Relaxed structures from a DFT study of Sc on Ge's site in GeSi (F-43m)

They can include metastable forms and reference structures, such as a clean host or a free molecule. Learned potentials proposed many of the starting structures, and made any amorphous part.

A periodic cell (Ge63ScSi64, atomic moments summing to 0.6 μB), relaxed in r2SCAN:
128
Lattice="-11.0936 0 11.0936 0 11.0936 11.0936 -11.0936 11.0936 0" pbc="T T T"
Ge -5.513 5.514 0.01
Ge -8.268 8.282 0.015
Ge -2.837 0.039 2.842
Ge -5.549 2.777 2.773
Ge -2.772 5.542 2.773
Ge -8.325 5.556 2.772
Ge -11.116 8.303 2.811
Ge -5.55 8.322 2.776
Si -4.161 4.163 4.162
Si -6.938 6.94 4.164
Si -9.704 9.723 4.154
Si -12.469 12.492 4.174
Ge -5.542 0.008 5.547
Ge -8.317 2.778 5.541
Ge -5.549 5.545 5.549
Ge -8.328 8.325 5.546
Ge -2.775 8.316 5.548
Ge -11.097 16.619 5.531
Ge -11.089 5.523 5.572
Ge -13.859 8.309 5.561
Ge -11.091 11.092 5.553
Ge -5.532 11.091 5.568
Ge -13.867 13.868 5.55
Ge -8.313 13.861 5.556
Si -6.933 4.161 6.937
Si -9.702 6.932 6.938
Si -4.161 6.934 6.937
Si -12.474 9.704 6.942
Si -6.934 9.704 6.936
Si -15.248 12.483 6.938
Si -9.702 12.478 6.941
Si -12.479 15.252 6.936
Ge -8.242 0.065 8.247
Ge -13.854 5.528 8.334
Ge -8.32 5.542 8.325
Ge -16.63 8.315 8.328
Ge -11.089 8.312 8.327
Ge -5.548 8.318 8.324
Ge -0.028 8.262 8.251
Ge -13.865 11.089 8.323
Ge -8.317 11.087 8.327
Ge -16.631 13.871 8.321
Ge -11.093 13.863 8.324
Ge -5.53 13.853 8.335
Ge -13.865 16.636 8.321
Ge -8.314 16.634 8.326
Si -9.7 4.149 9.708
Si -12.471 6.924 9.716
Si -6.93 6.929 9.71
Si -15.245 9.704 9.715
Si -9.702 9.701 9.713
Si -4.158 9.71 9.702
Si -18.007 12.502 9.728
Si -12.478 12.477 9.711
Si -6.929 12.474 9.714
Si -9.704 15.249 9.711
Si -15.246 15.253 9.713
Si -12.483 18.02 9.718
Ge -11.088 5.53 11.101
Ge -13.861 8.31 11.099
Ge -8.317 8.309 11.099
Ge -2.823 8.278 11.097
Ge -16.63 11.093 11.098
Ge -11.088 11.089 11.096
Ge -5.544 11.083 11.101
Ge -19.396 13.884 11.114
Ge -13.863 13.86 11.099
Ge -8.316 13.863 11.098
Ge -16.645 16.625 11.096
Ge -11.095 16.63 11.096
Sc -10.878 21.737 11.153
Si -12.479 4.149 12.487
Si -15.252 6.935 12.488
Si -9.703 6.924 12.483
Si -18.026 9.733 12.496
Si -12.474 9.702 12.482
Si -6.932 9.699 12.484
Si -20.787 12.541 12.494
Si -15.247 12.479 12.491
Si -9.703 12.478 12.484
Si -4.166 12.492 12.476
Si -12.48 15.248 12.49
Si -18.014 15.256 12.489
Si -6.936 15.259 12.484
Si -15.276 17.99 12.489
Si -9.726 18.032 12.482
Si -12.697 20.69 12.649
Ge -11.091 8.309 13.868
Ge -19.409 11.142 13.882
Ge -13.86 11.084 13.871
Ge -8.315 11.089 13.869
Ge -22.175 13.876 13.883
Ge -16.634 13.863 13.879
Ge -11.09 13.859 13.872
Ge -19.408 16.635 13.874
Ge -13.865 16.63 13.881
Ge -16.638 19.405 13.872
Si -9.706 9.704 15.249
Si -12.482 6.931 15.255
Si -15.254 9.708 15.258
Si -18.004 12.475 15.28
Si -12.479 12.478 15.26
Si -6.932 12.484 15.252
Si -20.793 15.248 15.26
Si -15.246 15.242 15.271
Si -9.707 15.258 15.252
Si -18.02 18.018 15.261
Si -12.476 17.993 15.288
Si -15.27 20.786 15.285
Ge -8.32 8.317 16.638
Ge -11.088 11.088 16.64
Ge -13.859 13.856 16.661
Ge -16.635 16.632 16.654
Si -12.496 9.723 18.024
Si -15.236 12.462 18.048
Si -9.72 12.503 18.015
Si -18.015 15.241 18.041
Si -20.794 17.982 17.992
Si -15.242 18.012 18.042
Si -17.992 20.79 18.002
Si -12.463 15.23 18.053
Ge -13.837 11.12 19.452
Ge -11.107 13.833 19.454
Si -20.51 20.554 20.468
Si -15.219 15.22 20.819
Si -17.983 17.985 20.805
Si -12.385 12.395 20.891
Ge -13.822 13.822 22.182

A periodic cell (Ge26ScSi27, atomic moments summing to 0.5 μB), relaxed in r2SCAN:
54
Lattice="-8.3202 0 8.3202 0 8.3202 8.3202 -8.3202 8.3202 0" pbc="T T T"
Ge -5.482 5.512 0.042
Ge -5.556 2.821 2.744
Ge -8.332 10.98 2.693
Si -6.942 6.959 4.141
Si -4.176 4.195 4.159
Si -9.738 9.699 4.155
Ge -2.756 2.826 5.536
Ge -0.05 5.52 5.47
Ge -5.569 5.572 5.548
Ge -8.343 8.317 5.54
Ge -5.566 11.085 5.547
Ge -5.573 0.24 5.558
Si -6.944 4.161 6.926
Si -9.718 6.934 6.936
Si -4.163 6.961 6.921
Si -6.95 9.699 6.93
Si -12.442 9.808 6.985
Si -9.716 12.521 6.973
Sc -8 15.905 8.017
Ge -8.336 5.531 8.319
Ge -2.813 5.569 8.35
Ge -11.095 8.333 8.314
Ge -5.561 8.319 8.324
Ge -2.707 10.979 8.318
Ge -8.332 11.094 8.311
Ge -5.591 2.777 8.364
Si -15.35 9.583 9.545
Si -9.711 4.124 9.697
Si -6.954 6.934 9.701
Si -12.477 6.978 9.729
Si -9.733 9.74 9.713
Si -4.175 9.701 9.72
Si -12.524 12.494 9.716
Si -6.993 12.519 9.701
Si -9.818 15.293 9.79
Ge -11.088 5.533 11.074
Ge -5.605 5.532 11.108
Ge -8.336 8.332 11.074
Ge -13.903 8.382 11.068
Ge -11.124 11.117 11.106
Ge -8.377 13.888 11.114
Ge -2.873 8.305 11.176
Si -7.006 9.802 12.429
Si -15.308 12.389 12.418
Si -9.744 6.98 12.462
Si -12.494 9.704 12.485
Si -9.731 12.489 12.51
Si -12.617 15.226 12.603
Ge -11.079 8.383 13.894
Ge -8.384 11.089 13.903
Ge -11.124 13.85 13.908
Si -14.592 14.732 14.579
Si -12.432 12.384 15.292
Si -9.555 9.569 15.354

A periodic cell (Ge26ScSi27, charge -1), relaxed in r2SCAN:
54
Lattice="-8.3202 0 8.3202 0 8.3202 8.3202 -8.3202 8.3202 0" pbc="T T T"
Ge -2.761 0.136 2.746
Ge -5.57 2.803 2.776
Ge -8.25 5.553 2.764
Si -4.163 4.205 4.137
Si -6.917 7 4.141
Si -9.676 9.789 4.163
Ge -2.799 2.802 5.54
Ge -11.081 5.573 5.513
Ge -5.567 5.558 5.536
Ge -8.331 8.347 5.537
Si -6.938 4.16 6.932
Si -9.713 6.955 6.925
Si -4.169 6.999 6.884
Si -12.515 9.734 6.932
Si -6.922 9.746 6.903
Si -9.658 12.505 6.865
Ge -2.759 5.573 8.198
Ge -8.323 5.558 8.309
Ge -11.105 8.344 8.3
Ge -5.557 8.344 8.308
Ge -8.323 11.108 8.297
Ge -13.91 11.068 8.354
Sc -8.827 16.002 8.85
Si -15.419 9.629 9.586
Si -6.904 12.508 9.644
Si -9.722 4.185 9.701
Si -12.51 6.978 9.692
Si -6.938 6.955 9.698
Si -9.707 9.72 9.69
Si -4.186 9.784 9.662
Si -12.459 12.509 9.675
Si -10.547 14.465 10.505
Ge -13.896 8.415 11.048
Ge -8.284 2.799 11.058
Ge -11.098 5.601 11.073
Ge -5.516 5.583 11.068
Ge -8.315 8.345 11.089
Ge -11.081 11.109 11.074
Si -15.247 12.528 12.425
Si -9.716 6.979 12.486
Si -12.477 9.737 12.459
Si -6.941 9.729 12.501
Si -9.679 12.474 12.487
Si -12.459 15.314 12.455
Ge -8.271 5.585 13.825
Ge -13.86 11.144 13.833
Ge -5.582 8.317 13.895
Ge -11.068 8.416 13.877
Ge -8.353 11.047 13.92
Si -12.452 12.518 15.231
Si -15.344 15.338 15.315
Si -9.603 9.608 15.415
Ge -11.077 11.11 16.588
Ge -13.858 13.903 16.574

A periodic cell (Ge26ScSi27, charge +1), relaxed in HSE06:
54
Lattice="-8.3202 0 8.3202 0 8.3202 8.3202 -8.3202 8.3202 0" pbc="T T T"
Ge -5.565 2.88 2.757
Ge -2.882 0.199 2.877
Ge -8.331 5.564 2.854
Si -4.159 4.232 4.161
Si -6.915 6.997 4.169
Si -9.679 9.789 4.217
Ge -5.441 0.199 5.439
Ge -8.333 2.717 5.625
Ge -2.752 2.883 5.566
Ge -11.065 5.55 5.576
Ge -5.56 5.575 5.558
Ge -8.322 8.343 5.563
Si -6.933 4.165 6.932
Si -9.691 6.955 6.949
Si -4.172 6.997 6.913
Si -6.933 9.744 6.932
Si -12.42 9.79 6.962
Si -9.665 12.566 6.972
Ge -11.019 2.72 8.309
Ge -5.619 2.72 8.33
Ge -8.32 5.54 8.32
Ge -13.79 5.566 8.314
Ge -2.848 5.568 8.328
Ge -11.077 8.343 8.32
Ge -5.565 8.342 8.32
Ge -8.319 11.12 8.321
Sc -8.315 15.776 8.326
Si -15.401 9.548 9.556
Si -9.707 4.165 9.708
Si -12.469 6.996 9.727
Si -6.948 6.954 9.692
Si -9.708 9.743 9.708
Si -4.22 9.792 9.674
Si -12.538 12.426 9.709
Si -6.972 12.563 9.671
Si -10.09 15.113 10.091
Ge -8.308 2.718 11.019
Ge -5.574 5.549 11.065
Ge -11.08 5.576 11.083
Ge -8.319 8.343 11.076
Ge -13.895 8.401 11.065
Ge -11.1 11.107 11.102
Si -6.965 9.79 12.424
Si -15.252 12.425 12.421
Si -9.726 6.998 12.47
Si -12.478 9.709 12.482
Si -9.706 12.427 12.541
Si -12.48 15.207 12.48
Ge -8.307 5.568 13.789
Ge -11.062 8.401 13.9
Ge -13.858 11.107 13.86
Si -14.87 15.114 14.871
Si -12.422 12.428 15.254
Si -9.553 9.547 15.411

A periodic cell (Ge26ScSi27, net moment 1 μB), relaxed in HSE06:
54
Lattice="-8.3202 0 8.3202 0 8.3202 8.3202 -8.3202 8.3202 0" pbc="T T T"
Ge -2.837 0.107 2.832
Ge -5.556 2.828 2.765
Ge -8.321 5.528 2.841
Si -4.162 4.209 4.157
Si -6.926 6.99 4.152
Si -9.69 9.758 4.179
Ge -5.488 0.106 5.482
Ge -2.769 2.825 5.549
Ge -5.556 5.58 5.542
Ge -8.335 2.74 5.602
Ge -11.085 5.557 5.556
Ge -8.326 8.338 5.553
Si -6.931 4.179 6.924
Si -9.703 6.951 6.938
Si -4.165 6.986 6.914
Si -6.931 9.733 6.928
Si -12.458 9.758 6.949
Si -9.692 12.518 6.945
Ge -11.041 2.742 8.308
Ge -5.58 2.765 8.323
Ge -13.802 5.529 8.321
Ge -8.321 5.55 8.319
Ge -2.85 5.524 8.299
Ge -11.087 8.338 8.315
Ge -5.556 8.337 8.322
Ge -8.323 11.105 8.317
Sc -8.246 16.05 8.4
Si -15.327 9.696 9.629
Si -9.715 4.179 9.71
Si -6.94 6.95 9.7
Si -12.488 6.989 9.715
Si -9.712 9.732 9.709
Si -4.186 9.761 9.685
Si -12.525 12.454 9.702
Si -6.955 12.521 9.687
Si -10.013 15.068 9.982
Ge -8.313 2.764 11.058
Ge -11.096 5.58 11.086
Ge -5.554 5.561 11.084
Ge -8.318 8.336 11.084
Ge -13.882 8.406 11.077
Ge -11.097 11.112 11.098
Si -15.257 12.455 12.434
Si -9.725 6.987 12.478
Si -12.469 9.721 12.492
Si -6.956 9.761 12.457
Si -9.7 12.445 12.534
Si -12.479 15.262 12.481
Ge -8.336 5.525 13.788
Ge -11.06 8.397 13.902
Ge -13.863 11.113 13.863
Si -14.982 15.074 14.952
Si -12.428 12.446 15.26
Si -9.585 9.625 15.38

A periodic cell (Ge26ScSi27, charge -1), relaxed in HSE06:
54
Lattice="-8.3202 0 8.3202 0 8.3202 8.3202 -8.3202 8.3202 0" pbc="T T T"
Ge -5.556 5.549 0.077
Ge -5.545 2.801 2.755
Si -6.947 6.978 4.126
Si -9.71 9.736 4.127
Si -4.182 4.206 4.158
Ge -2.779 2.803 5.524
Ge -5.567 5.6 5.541
Ge -8.339 8.341 5.532
Ge -5.568 0.137 5.554
Ge -11.138 5.575 5.562
Ge -0.121 5.567 5.556
Ge -5.57 11.114 5.56
Si -6.939 4.182 6.915
Si -9.716 6.955 6.926
Si -4.155 6.978 6.923
Si -6.951 9.72 6.931
Si -12.476 9.79 6.966
Si -9.776 12.507 6.985
Ge -8.329 5.556 8.314
Ge -11.103 8.343 8.311
Ge -5.553 8.341 8.322
Ge -8.34 11.108 8.318
Ge -5.583 2.797 8.357
Ge -2.815 5.586 8.372
Si -15.372 9.626 9.538
Si -9.637 15.346 9.603
Si -9.707 4.163 9.703
Si -12.498 7 9.728
Si -6.945 6.956 9.702
Si -9.738 9.747 9.717
Si -4.145 9.728 9.698
Si -12.537 12.529 9.719
Si -7 12.51 9.743
Ge -16.61 11.06 11.045
Ge -11.101 5.558 11.077
Ge -5.577 5.584 11.128
Ge -8.332 8.345 11.085
Ge -2.737 8.322 11.051
Ge -13.911 8.419 11.065
Ge -11.126 11.144 11.103
Ge -8.396 13.906 11.104
Si -9.757 7.003 12.474
Si -12.503 9.742 12.485
Si -6.982 9.786 12.458
Si -15.294 12.503 12.494
Si -9.733 12.522 12.512
Si -12.501 15.322 12.491
Ge -11.086 8.419 13.895
Ge -8.38 11.109 13.887
Si -14.452 14.461 14.411
Si -12.472 12.467 15.29
Si -9.546 9.601 15.364
Sc -16.099 16.002 16.119
Ge -11.035 11.043 16.614

A periodic cell (Ge26ScSi27, charge -2, net moment 1 μB), relaxed in HSE06:
54
Lattice="-8.3202 0 8.3202 0 8.3202 8.3202 -8.3202 8.3202 0" pbc="T T T"
Ge -5.554 5.526 0.091
Ge -5.559 2.793 2.772
Si -6.954 6.969 4.135
Si -9.724 9.729 4.144
Si -4.181 4.195 4.176
Ge -8.344 8.336 5.549
Ge -5.566 0.145 5.595
Ge -2.782 2.79 5.558
Ge -0.133 5.541 5.609
Ge -11.136 5.564 5.574
Ge -5.57 5.595 5.557
Ge -5.566 11.098 5.571
Si -6.939 4.173 6.936
Si -9.722 6.95 6.948
Si -4.15 6.965 6.947
Si -6.957 9.716 6.954
Si -12.49 9.796 6.99
Si -9.799 12.501 7.004
Ge -8.333 5.548 8.339
Ge -11.113 8.343 8.332
Ge -5.553 8.336 8.344
Ge -2.714 11.027 8.313
Ge -8.349 11.111 8.341
Ge -13.918 11.106 8.4
Ge -11.117 13.916 8.414
Si -15.423 9.591 9.517
Si -9.572 15.393 9.545
Si -9.715 4.154 9.731
Si -12.513 6.989 9.744
Si -6.946 6.951 9.729
Si -9.738 9.739 9.744
Si -4.144 9.718 9.73
Si -12.538 12.532 9.733
Si -6.996 12.515 9.762
Ge -11.104 5.565 11.097
Ge -8.332 8.336 11.123
Ge -13.936 8.421 11.063
Ge -16.609 11.044 11.066
Ge -11.133 11.139 11.127
Ge -8.413 13.922 11.092
Ge -11.038 16.612 11.052
Ge -13.898 13.894 11.157
Si -9.754 6.983 12.513
Si -12.506 9.712 12.5
Si -6.976 9.783 12.493
Si -15.304 12.497 12.526
Si -9.721 12.523 12.52
Si -12.506 15.323 12.521
Ge -11.076 8.418 13.929
Ge -8.394 11.098 13.915
Si -14.443 14.436 14.409
Si -12.47 12.454 15.306
Si -9.52 9.572 15.419
Sc -15.994 15.949 16.015

A periodic cell (Ge26ScSi27, charge -3), relaxed in HSE06:
54
Lattice="-8.3202 0 8.3202 0 8.3202 8.3202 -8.3202 8.3202 0" pbc="T T T"
Ge -5.535 5.506 0.081
Si -6.956 6.968 4.13
Si -9.733 9.733 4.139
Si -4.179 4.189 4.165
Ge -8.347 8.341 5.545
Ge -2.785 2.785 5.564
Ge -5.569 5.59 5.552
Ge -5.553 11.085 5.557
Ge -5.598 0.174 5.655
Ge -0.144 5.527 5.656
Si -6.938 4.168 6.937
Si -9.726 6.955 6.948
Si -4.15 6.961 6.948
Si -6.96 9.724 6.954
Si -12.495 9.812 6.987
Si -9.826 12.498 7
Ge -8.334 5.551 8.34
Ge -5.555 8.34 8.345
Ge -11.119 8.356 8.331
Ge -2.711 11.02 8.313
Ge -8.363 11.118 8.34
Ge -13.919 11.104 8.414
Ge -11.11 13.926 8.428
Si -15.445 9.57 9.486
Si -9.544 15.428 9.504
Si -9.717 4.152 9.737
Si -12.518 6.988 9.733
Si -6.946 6.954 9.738
Si -9.738 9.738 9.75
Si -4.147 9.725 9.737
Si -12.542 12.546 9.737
Si -6.998 12.535 9.741
Ge -13.944 8.422 11.048
Ge -11.102 5.58 11.093
Ge -8.33 8.339 11.138
Ge -16.603 11.042 11.068
Ge -11.134 11.144 11.132
Ge -5.583 11.12 11.079
Ge -8.419 13.94 11.067
Ge -11.043 16.604 11.052
Ge -13.897 13.897 11.175
Si -9.741 6.965 12.528
Si -12.499 9.688 12.495
Si -6.967 9.783 12.505
Si -9.702 12.531 12.514
Si -15.307 12.503 12.552
Si -12.531 15.339 12.559
Ge -11.062 8.409 13.935
Ge -8.398 11.088 13.918
Ge -11.131 13.881 13.882
Si -14.441 14.431 14.4
Si -12.463 12.445 15.291
Si -9.495 9.548 15.441
Sc -15.941 15.903 15.95

A periodic cell (Ge26ScSi27, charge +1), relaxed in DD-RSH-CAM:
54
Lattice="-8.3202 0 8.3202 0 8.3202 8.3202 -8.3202 8.3202 0" pbc="T T T"
Ge -5.567 2.884 2.755
Ge -2.885 0.208 2.88
Ge -8.332 5.566 2.855
Si -4.159 4.232 4.161
Si -6.913 6.999 4.167
Si -9.676 9.793 4.218
Ge -5.437 0.207 5.436
Ge -8.338 2.71 5.633
Ge -2.75 2.887 5.569
Ge -11.065 5.55 5.576
Ge -5.56 5.576 5.558
Ge -8.321 8.342 5.562
Si -6.933 4.163 6.932
Si -9.691 6.955 6.949
Si -4.169 7 6.91
Si -6.932 9.744 6.931
Si -12.419 9.795 6.965
Si -9.662 12.572 6.975
Ge -11.011 2.713 8.305
Ge -5.627 2.713 8.333
Ge -8.32 5.538 8.321
Ge -13.788 5.567 8.313
Ge -2.85 5.57 8.329
Ge -11.078 8.342 8.321
Ge -5.564 8.342 8.319
Ge -8.319 11.12 8.321
Sc -8.315 15.757 8.326
Si -15.415 9.531 9.541
Si -9.707 4.163 9.708
Si -12.472 6.998 9.729
Si -6.948 6.954 9.692
Si -9.708 9.744 9.708
Si -4.221 9.796 9.671
Si -12.541 12.423 9.706
Si -6.975 12.569 9.668
Si -10.094 15.114 10.095
Ge -8.304 2.711 11.011
Ge -5.574 5.549 11.065
Ge -11.08 5.576 11.082
Ge -8.32 8.342 11.077
Ge -13.9 8.409 11.059
Ge -11.101 11.108 11.104
Si -6.968 9.794 12.423
Si -15.255 12.422 12.417
Si -9.728 7.001 12.473
Si -12.478 9.707 12.482
Si -9.703 12.424 12.544
Si -12.48 15.211 12.48
Ge -8.306 5.57 13.787
Ge -11.056 8.409 13.906
Ge -13.857 11.108 13.859
Si -14.866 15.116 14.867
Si -12.419 12.425 15.257
Si -9.539 9.53 15.426

A periodic cell (Ge26ScSi27, net moment 1 μB), relaxed in DD-RSH-CAM:
54
Lattice="-8.3202 0 8.3202 0 8.3202 8.3202 -8.3202 8.3202 0" pbc="T T T"
Ge -2.839 0.115 2.833
Ge -5.558 2.831 2.764
Ge -8.321 5.529 2.842
Si -6.923 6.993 4.149
Si -4.163 4.209 4.157
Si -9.687 9.761 4.18
Ge -5.487 0.114 5.48
Ge -2.768 2.826 5.549
Ge -5.556 5.581 5.542
Ge -8.339 2.734 5.609
Ge -11.085 5.558 5.555
Ge -8.325 8.337 5.553
Si -6.932 4.178 6.923
Si -9.702 6.95 6.939
Si -4.162 6.99 6.91
Si -6.93 9.733 6.927
Si -9.69 12.519 6.947
Si -12.457 9.761 6.951
Ge -11.034 2.736 8.304
Ge -5.586 2.761 8.325
Ge -13.801 5.53 8.322
Ge -8.321 5.548 8.319
Ge -2.85 5.526 8.296
Ge -11.087 8.337 8.317
Ge -5.556 8.336 8.321
Ge -8.323 11.103 8.317
Sc -8.245 16.028 8.4
Si -15.342 9.683 9.614
Si -9.716 4.178 9.71
Si -6.94 6.949 9.699
Si -12.491 6.992 9.718
Si -9.712 9.733 9.71
Si -4.187 9.765 9.682
Si -12.526 12.453 9.7
Si -6.957 12.524 9.685
Si -10.018 15.067 9.987
Ge -8.311 2.76 11.052
Ge -11.096 5.582 11.085
Ge -5.553 5.561 11.085
Ge -8.319 8.335 11.084
Ge -13.887 8.414 11.072
Ge -11.097 11.114 11.099
Si -15.26 12.454 12.432
Si -9.728 6.99 12.48
Si -12.468 9.72 12.492
Si -6.959 9.765 12.455
Si -9.698 12.444 12.537
Si -12.479 15.267 12.481
Ge -8.338 5.527 13.788
Ge -11.053 8.406 13.909
Ge -13.862 11.114 13.862
Si -14.977 15.073 14.947
Si -12.425 12.444 15.262
Si -9.568 9.61 15.397

A periodic cell (Ge26ScSi27, charge -1), relaxed in DD-RSH-CAM:
54
Lattice="-8.3202 0 8.3202 0 8.3202 8.3202 -8.3202 8.3202 0" pbc="T T T"
Ge -5.561 5.552 0.079
Ge -5.544 2.801 2.753
Si -6.947 6.979 4.122
Si -9.709 9.736 4.125
Si -4.182 4.207 4.158
Ge -2.778 2.803 5.524
Ge -5.569 5.602 5.542
Ge -8.339 8.34 5.531
Ge -5.574 0.141 5.56
Ge -0.123 5.57 5.561
Ge -5.569 11.114 5.559
Si -6.938 4.179 6.914
Si -9.716 6.954 6.925
Si -4.151 6.979 6.922
Si -6.951 9.719 6.93
Si -12.476 9.793 6.97
Si -9.779 12.508 6.991
Ge -8.328 5.554 8.313
Ge -11.103 8.342 8.31
Ge -5.551 8.34 8.322
Ge -8.34 11.107 8.318
Ge -5.589 2.793 8.363
Ge -2.813 5.592 8.379
Si -15.386 9.613 9.524
Si -9.624 15.36 9.588
Si -9.706 4.161 9.702
Si -12.501 7.003 9.73
Si -6.944 6.956 9.702
Si -9.739 9.748 9.718
Si -4.143 9.727 9.698
Si -12.54 12.53 9.718
Si -7.005 12.513 9.746
Ge -2.732 8.319 11.046
Ge -16.607 11.055 11.041
Ge -11.1 5.558 11.076
Ge -5.577 5.585 11.132
Ge -8.332 8.344 11.085
Ge -13.917 8.427 11.06
Ge -11.126 11.147 11.104
Ge -8.403 13.913 11.101
Si -9.76 7.007 12.476
Si -12.502 9.74 12.484
Si -6.985 9.79 12.459
Si -15.298 12.503 12.495
Si -9.732 12.523 12.514
Si -12.501 15.328 12.492
Ge -11.082 8.426 13.901
Ge -8.387 11.103 13.894
Ge -11.141 13.895 13.882
Si -14.444 14.453 14.403
Si -12.472 12.466 15.293
Si -9.533 9.586 15.379
Sc -16.087 15.99 16.109
Ge -11.03 11.037 16.611

A periodic cell (Ge26ScSi27, charge -2, net moment 1 μB), relaxed in DD-RSH-CAM:
54
Lattice="-8.3202 0 8.3202 0 8.3202 8.3202 -8.3202 8.3202 0" pbc="T T T"
Ge -5.556 5.528 0.091
Ge -5.561 2.794 2.77
Si -6.954 6.971 4.133
Si -9.723 9.729 4.143
Si -4.181 4.194 4.176
Ge -8.344 8.335 5.548
Ge -5.571 0.146 5.601
Ge -2.781 2.789 5.559
Ge -0.133 5.543 5.614
Ge -11.137 5.564 5.573
Ge -5.57 5.596 5.557
Ge -5.564 11.095 5.569
Si -6.938 4.17 6.935
Si -9.722 6.95 6.948
Si -4.147 6.967 6.946
Si -6.957 9.716 6.954
Si -12.49 9.798 6.994
Si -9.801 12.502 7.009
Ge -8.333 5.546 8.338
Ge -11.112 8.343 8.333
Ge -5.551 8.335 8.344
Ge -2.711 11.022 8.311
Ge -8.349 11.11 8.341
Ge -13.923 11.101 8.405
Ge -11.115 13.922 8.42
Si -15.436 9.581 9.505
Si -9.562 15.405 9.536
Si -9.715 4.153 9.732
Si -12.516 6.993 9.745
Si -6.945 6.95 9.729
Si -9.739 9.74 9.745
Si -4.143 9.719 9.73
Si -12.54 12.534 9.733
Si -7.002 12.519 9.763
Ge -11.034 16.611 11.049
Ge -11.104 5.567 11.096
Ge -8.332 8.336 11.122
Ge -13.942 8.428 11.058
Ge -16.607 11.039 11.062
Ge -11.134 11.141 11.128
Ge -8.419 13.929 11.09
Ge -13.898 13.895 11.161
Si -9.754 6.986 12.515
Si -12.505 9.709 12.499
Si -6.979 9.784 12.493
Si -15.307 12.495 12.526
Si -9.719 12.524 12.522
Si -12.506 15.329 12.522
Ge -11.07 8.423 13.934
Ge -8.399 11.092 13.92
Si -14.434 14.427 14.399
Si -12.469 12.453 15.306
Si -9.509 9.561 15.431
Sc -15.988 15.939 16.009

A periodic cell (Ge26ScSi27, charge -3), relaxed in DD-RSH-CAM:
54
Lattice="-8.3202 0 8.3202 0 8.3202 8.3202 -8.3202 8.3202 0" pbc="T T T"
Ge -5.534 5.507 0.079
Si -6.955 6.968 4.127
Si -9.733 9.734 4.139
Si -4.179 4.189 4.164
Ge -8.346 8.34 5.545
Ge -2.786 2.784 5.565
Ge -5.569 5.591 5.552
Ge -5.551 11.081 5.555
Ge -5.602 0.172 5.658
Ge -0.141 5.527 5.659
Si -6.937 4.165 6.936
Si -9.726 6.955 6.947
Si -4.148 6.962 6.946
Si -6.96 9.723 6.954
Si -12.496 9.812 6.992
Si -9.829 12.499 7.004
Ge -8.333 5.548 8.339
Ge -5.553 8.339 8.344
Ge -11.116 8.357 8.333
Ge -2.709 11.016 8.313
Ge -8.364 11.117 8.34
Ge -13.923 11.1 8.419
Ge -11.109 13.933 8.434
Si -15.459 9.563 9.478
Si -9.537 15.441 9.498
Si -9.719 4.153 9.738
Si -12.52 6.993 9.734
Si -6.946 6.954 9.736
Si -4.148 9.726 9.738
Si -12.543 12.548 9.737
Si -7.005 12.54 9.74
Si -9.739 9.74 9.752
Ge -13.951 8.428 11.044
Ge -11.04 16.605 11.049
Ge -11.102 5.582 11.094
Ge -8.33 8.339 11.136
Ge -16.603 11.04 11.065
Ge -11.135 11.146 11.134
Ge -5.587 11.122 11.077
Ge -8.425 13.947 11.066
Ge -13.897 13.898 11.178
Si -9.739 6.968 12.53
Si -12.497 9.684 12.494
Si -6.971 9.783 12.505
Si -9.697 12.531 12.514
Si -15.308 12.5 12.551
Si -12.528 15.343 12.558
Ge -11.056 8.414 13.941
Ge -8.403 11.081 13.923
Ge -11.13 13.881 13.879
Si -14.43 14.422 14.388
Si -12.46 12.443 15.287
Si -9.487 9.54 15.453
Sc -15.939 15.898 15.95

A periodic cell (Ge26ScSi27, charge -1), relaxed in HSE06:
54
Lattice="-8.3202 0 8.3202 0 8.3202 8.3202 -8.3202 8.3202 0" pbc="T T T"
Ge -2.766 0.137 2.752
Ge -5.565 2.801 2.776
Ge -8.243 5.549 2.764
Si -4.162 4.206 4.138
Si -6.912 7 4.142
Si -9.674 9.79 4.164
Ge -2.796 2.803 5.541
Ge -11.079 5.575 5.503
Ge -5.564 5.558 5.54
Ge -8.33 8.343 5.538
Si -6.938 4.163 6.934
Si -9.715 6.955 6.924
Si -4.167 7.003 6.883
Si -12.513 9.736 6.93
Si -6.923 9.747 6.903
Si -9.655 12.507 6.865
Ge -2.764 5.567 8.2
Ge -8.326 5.556 8.311
Ge -11.108 8.341 8.301
Ge -5.555 8.345 8.309
Ge -8.322 11.108 8.3
Ge -13.915 11.06 8.35
Sc -8.841 16.002 8.861
Si -15.423 9.626 9.588
Si -6.897 12.51 9.641
Si -9.725 4.182 9.702
Si -12.515 6.978 9.693
Si -6.938 6.956 9.696
Si -9.709 9.72 9.689
Si -4.182 9.786 9.658
Si -12.467 12.503 9.667
Si -10.55 14.461 10.509
Ge -13.896 8.419 11.049
Ge -8.283 2.797 11.058
Ge -11.1 5.6 11.073
Ge -5.512 5.584 11.063
Ge -8.318 8.341 11.087
Ge -11.081 11.114 11.071
Si -15.242 12.529 12.423
Si -9.717 6.978 12.486
Si -12.475 9.742 12.458
Si -6.942 9.728 12.495
Si -9.67 12.467 12.489
Si -12.469 15.322 12.46
Ge -8.268 5.586 13.826
Ge -13.857 11.144 13.835
Ge -5.589 8.322 13.903
Ge -11.066 8.419 13.874
Ge -8.347 11.043 13.925
Si -12.449 12.522 15.227
Si -15.358 15.346 15.323
Si -9.597 9.601 15.414
Ge -11.073 11.108 16.581
Ge -13.857 13.906 16.565
